Relaxed structures: Mn3Au4

Films of Mn3Au4 with (110) faces were cut to different thicknesses. Each has the bulk's composition, and bare surfaces. The in-plane lattice was held at the bulk's, and all atoms relaxed.

The (110) surface of Mn3Au4 (I4/mmm), 4.7 Å film, spin-polarized, not the ground state, relaxed in PBEsol:
14
Lattice="10.2955 -0.0087 0 -1.0589 4.5565 0 0 0 15.3353" pbc="T T F"
Au 6.855 1.593 6.348
Au 2.382 2.955 6.348
Au 1.365 0.317 6.434
Au 7.871 4.23 6.434
Mn 4.077 0.947 6.631
Mn -0.529 2.278 6.569
Mn 5.16 3.6 6.631
Mn 5.689 1.322 8.704
Mn 3.547 3.226 8.704
Mn 0 0 8.766
Au 8.401 1.952 8.901
Au 0.836 2.596 8.901
Au 2.911 0.676 8.987
Au 6.326 3.871 8.987

The (110) surface of Mn3Au4 (I4/mmm), 4.7 Å film, spin-polarized, not the ground state, relaxed in r2SCAN:
14
Lattice="10.2714 -0.1146 0 -1.1031 4.7467 0 0 0 15.3353" pbc="T T F"
Au 1.358 0.315 6.34
Au 6.803 1.581 6.309
Au 2.365 3.051 6.309
Au 7.811 4.317 6.34
Mn 4.028 0.936 6.563
Mn -0.552 2.373 6.573
Mn 5.141 3.696 6.563
Mn 0 0 8.762
Mn 5.692 1.323 8.773
Mn 3.476 3.309 8.773
Au 2.917 0.678 9.026
Au 8.362 1.943 8.995
Au 0.806 2.689 8.995
Au 6.252 3.954 9.026

The (110) surface of Mn3Au4 (I4/mmm), 7.0 Å film, spin-polarized, not the ground state, relaxed in PBEsol:
21
Lattice="10.2955 -0.0087 0 -1.0589 4.5565 0 0 0 17.6706" pbc="T T F"
Au 1.354 0.315 6.47
Au 6.829 1.587 6.462
Mn -0.529 2.278 6.497
Au 2.408 2.961 6.462
Au 7.883 4.233 6.47
Mn 4.127 0.959 6.564
Mn 5.109 3.589 6.564
Mn 0 0 8.835
Au 2.894 0.673 8.835
Mn 5.618 1.306 8.835
Au 8.415 1.955 8.835
Au 0.822 2.592 8.835
Mn 3.619 3.242 8.835
Au 6.343 3.875 8.835
Mn 4.127 0.959 11.107
Mn 5.109 3.589 11.107
Au 1.354 0.315 11.2
Au 6.829 1.587 11.208
Mn -0.529 2.278 11.174
Au 2.408 2.961 11.208
Au 7.883 4.233 11.2

The (110) surface of Mn3Au4 (I4/mmm), 7.0 Å film, spin-polarized, not the ground state, relaxed in r2SCAN:
21
Lattice="10.2714 -0.1146 0 -1.1031 4.7467 0 0 0 17.6706" pbc="T T F"
Mn 4.026 0.936 6.298
Mn 5.142 3.697 6.298
Au 1.351 0.314 6.448
Au 6.749 1.568 6.382
Au 2.419 3.064 6.382
Au 7.818 4.318 6.448
Mn -0.552 2.373 6.453
Mn 0 0 8.835
Au 3.012 0.7 8.835
Mn 5.675 1.319 8.835
Au 8.36 1.943 8.835
Au 0.808 2.689 8.835
Mn 3.493 3.313 8.835
Au 6.156 3.932 8.835
Au 1.351 0.314 11.223
Mn -0.552 2.373 11.218
Au 7.818 4.318 11.223
Au 6.749 1.568 11.288
Au 2.419 3.064 11.288
Mn 4.026 0.936 11.372
Mn 5.142 3.697 11.372

The (110) surface of Mn3Au4 (I4/mmm), 9.3 Å film, spin-polarized, not the ground state, relaxed in PBEsol:
28
Lattice="10.2955 -0.0087 0 -1.0589 4.5565 0 0 0 20.0059" pbc="T T F"
Au 6.859 1.594 6.355
Au 2.377 2.954 6.355
Au 1.365 0.317 6.527
Mn 4.1 0.953 6.549
Mn -0.529 2.278 6.461
Mn 5.137 3.595 6.549
Au 7.872 4.231 6.527
Mn 5.638 1.31 8.671
Mn 3.599 3.238 8.671
Au 8.412 1.955 8.793
Au 0.825 2.593 8.793
Mn 0 0 8.852
Au 2.965 0.689 8.945
Au 6.271 3.859 8.945
Au 6.801 1.58 11.061
Au 2.436 2.967 11.061
Au 1.354 0.315 11.213
Mn -0.529 2.278 11.154
Au 7.882 4.233 11.213
Mn 4.128 0.959 11.335
Mn 5.108 3.588 11.335
Mn 0 0 13.545
Mn 5.666 1.317 13.457
Au 8.401 1.952 13.478
Au 0.835 2.595 13.478
Mn 3.57 3.231 13.457
Au 2.907 0.675 13.651
Au 6.33 3.872 13.651

The (110) surface of Mn3Au4 (I4/mmm), 9.3 Å film, spin-polarized, not the ground state, relaxed in r2SCAN:
28
Lattice="10.2714 -0.1146 0 -1.1031 4.7467 0 0 0 20.0059" pbc="T T F"
Mn 4.024 0.935 6.236
Mn 5.144 3.697 6.236
Au 6.766 1.572 6.32
Au 2.402 3.06 6.32
Au 1.35 0.314 6.385
Mn -0.552 2.373 6.441
Au 7.818 4.318 6.385
Mn 5.682 1.32 8.744
Mn 3.487 3.312 8.744
Mn 0 0 8.768
Au 3.005 0.698 8.773
Au 6.163 3.934 8.773
Au 8.364 1.944 8.852
Au 0.804 2.688 8.852
Au 1.356 0.315 11.154
Au 6.715 1.56 11.233
Mn -0.552 2.373 11.238
Au 2.454 3.072 11.233
Au 7.812 4.317 11.154
Mn 4.038 0.938 11.262
Mn 5.13 3.694 11.262
Mn 0 0 13.565
Au 8.37 1.945 13.621
Au 0.799 2.687 13.621
Au 2.954 0.686 13.686
Au 6.214 3.946 13.686
Mn 5.696 1.324 13.77
Mn 3.473 3.309 13.77

The (110) surface of Mn3Au4 (I4/mmm), 11.7 Å film, spin-polarized, not the ground state, relaxed in PBEsol:
35
Lattice="10.2955 -0.0087 0 -1.0589 4.5565 0 0 0 22.3413" pbc="T T F"
Au 6.833 1.588 6.445
Au 2.403 2.96 6.445
Au 1.363 0.317 6.479
Mn -0.529 2.278 6.494
Au 7.874 4.231 6.479
Mn 4.125 0.959 6.564
Mn 5.112 3.589 6.564
Mn 0 0 8.804
Mn 5.614 1.305 8.804
Au 8.409 1.954 8.837
Au 0.828 2.594 8.837
Mn 3.623 3.243 8.804
Au 2.915 0.678 8.87
Au 6.321 3.87 8.87
Au 1.346 0.313 11.171
Mn 4.169 0.969 11.171
Au 6.83 1.587 11.171
Mn -0.529 2.278 11.171
Au 2.406 2.96 11.171
Mn 5.067 3.579 11.171
Au 7.891 4.235 11.171
Mn 0 0 13.538
Au 2.915 0.678 13.471
Mn 5.614 1.305 13.537
Au 8.409 1.954 13.504
Au 0.828 2.594 13.504
Mn 3.623 3.243 13.537
Au 6.321 3.87 13.471
Mn 4.125 0.959 15.777
Mn -0.529 2.278 15.847
Mn 5.112 3.589 15.777
Au 1.363 0.317 15.862
Au 6.833 1.588 15.897
Au 2.403 2.96 15.897
Au 7.874 4.231 15.862

The (110) surface of Mn3Au4 (I4/mmm), 11.7 Å film, spin-polarized, not the ground state, relaxed in r2SCAN:
35
Lattice="10.2714 -0.1146 0 -1.1031 4.7467 0 0 0 22.3413" pbc="T T F"
Mn 4.027 0.936 6.194
Mn 5.142 3.696 6.194
Au 6.766 1.572 6.259
Au 2.402 3.06 6.259
Au 1.349 0.314 6.36
Mn -0.552 2.373 6.397
Au 7.819 4.319 6.36
Au 2.985 0.694 8.727
Mn 5.679 1.32 8.681
Mn 3.489 3.312 8.681
Au 6.183 3.938 8.727
Mn 0 0 8.764
Au 8.361 1.943 8.793
Au 0.807 2.689 8.793
Au 1.357 0.315 11.171
Mn 4.038 0.938 11.171
Au 6.727 1.563 11.171
Mn -0.552 2.373 11.171
Au 2.441 3.069 11.171
Mn 5.13 3.694 11.171
Au 7.812 4.317 11.171
Au 8.361 1.943 13.548
Au 0.807 2.689 13.548
Mn 0 0 13.577
Au 2.985 0.694 13.614
Au 6.183 3.938 13.614
Mn 5.679 1.32 13.661
Mn 3.489 3.312 13.661
Mn -0.552 2.373 15.944
Au 1.349 0.314 15.982
Au 7.819 4.319 15.982
Mn 4.027 0.936 16.147
Au 6.766 1.572 16.082
Au 2.402 3.06 16.082
Mn 5.142 3.696 16.147
